ZnPb2Se2Te (Imm2)

ZnPb2Se2Te was derived from MgPb2Se2Te (Imm2; itself made from PbSe by substitution) by replacing Mg by Zn.

How was it computed?
Structure relaxed by PBEsol in the program VASP. Relaxed separately: the machine-learned potential PET-MAD-S 1.6.

Computing times, on virtual CPUs of a shared server
Method | k-points | One run
PBEsol (VASP) | 9×9×9 | 3.5 min on 2 CPUs
PET-MAD-S 1.6 | n/a | under 1 s on 1 CPU
One run is the wall time to compute the 6-atom cell from scratch, at fixed geometry with those k-points, plus any analysis of its bands, orbitals and charges, which differs between methods.

A machine-learned potential finds that this structure, once disturbed, distorts and gains at least 51 meV per atom.

Where are the atoms?
The crystal is orthorhombic, Imm2 (No. 44), with a = 4.101 Å, b = 6.184 Å, c = 12.685 Å. Its sites are Zn 2a (0, 0, 0.6774); Se 2b (0, 1/2, 0.3092), 2b (1/2, 0, 0.1638); Te 2b (0, 1/2, 0.0286); Pb 2a (0, 0, 0.9953), 2a (0, 0, 0.3257). Zn has 4 Se at 2.65 to 3.10 and 2 Te at 2.79 Å.

What does the calculation predict?
Formation energy (eV/atom): PBEsol gives −0.369, PET-MAD-S 1.6 gives −0.511
Volume per atom (Å³): PBEsol gives 26.81, PET-MAD-S 1.6 gives 27.84

It has no band gap in PBEsol.

What is known of its stability?
At 0 K, PET-MAD-S 1.6 finds it unstable, with imaginary vibration at the zone centre (down to 106i cm⁻¹).